Relaxed structures: IrCoNi2Si4

In IrCoNi2Si4, every Co atom was replaced by Mo, Ru or Pd. Each began in the structure of IrCoNi2Si4, and the atoms and the lattice relaxed within its symmetry.

IrPdNi2Si4 (Pm), relaxed in PBEsol (VASP):
{"group": "Pm", "cell": {"a": 5.264, "b": 3.401, "c": 5.893, "beta": 90.26}, "sites": [["Ir", "1b", 0.4963, 0.5, 0.304], ["Ni", "1a", 0.0061, 0, 0.8085], ["Ni", "1b", 0.9913, 0.5, 0.1923], ["Pd", "1a", 0.5038, 0, 0.6963], ["Si", "1a", 0.1725, 0, 0.4138], ["Si", "1a", 0.6916, 0, 0.0788], ["Si", "1b", 0.3031, 0.5, 0.9271], ["Si", "1b", 0.8352, 0.5, 0.5792]]}

IrMoNi2Si4 (Pm), held on the lattice of IrCoNi2Si4, relaxed in PBEsol (VASP):
{"group": "Pm", "cell": {"a": 5.197, "b": 3.263, "c": 5.854, "beta": 90.06}, "sites": [["Ir", "1b", 0.4892, 0.5, 0.688], ["Mo", "1a", 0.5149, 0, 0.3189], ["Ni", "1a", 0.0159, 0, 0.1914], ["Ni", "1b", 0.9833, 0.5, 0.8042], ["Si", "1a", 0.1584, 0, 0.5845], ["Si", "1a", 0.6839, 0, 0.9339], ["Si", "1b", 0.3104, 0.5, 0.0652], ["Si", "1b", 0.8441, 0.5, 0.414]]}
